ZrWSe4 (P2/m)

This crystal was built from ZrPtS4 (P2/m; itself made from PtSe2 by substitution) by replacing S by Se, then replacing Pt by W.

Method
The geometry is from PBE+D3(BJ) (VASP, 450 eV cutoff) under symmetry constraints.

Computing times, on virtual CPUs of a shared server
Method | k-points | One run
PBE+D3(BJ) (VASP) | 6×10×6 | 2.7 min on 1 CPU
One run is the wall time to compute the 6-atom cell from scratch, at fixed geometry with those k-points, plus any analysis of its bands, orbitals and charges, which differs between methods.

A machine-learned potential finds that this structure, once disturbed, distorts and gains at least 38 meV per atom. The density of states is a broadened average over interpolated bands, and can be 20% or more from the value at the Fermi level itself.

Properties
Formation energy (eV/atom): PBE+D3(BJ) gives −0.767
Volume per atom (Å³): PBE+D3(BJ) gives 21.34
Density of states at E_F (states/eV per atom): PBE+D3(BJ) gives 0.52

It has no band gap in PBE+D3(BJ), and the states at the Fermi level are mainly W d and Se p. The tight-binding model GFN1-xTB disagrees on the density of states at E_F, giving 0.84 states/eV per atom.

Structure
The crystal is monoclinic (P2/m). Its primitive cell in POSCAR format:
ZrWSe4
1.0
0 -0.1487 6.0796
-3.4855 0 0
0 -6.0387 -0.155
Se Zr W
4 1 1
Direct
0.2784 0.5 0.822
0.7298 0 0.6552
0.2702 0 0.3448
0.7216 0.5 0.178
0 0 0
0 0.5 0.5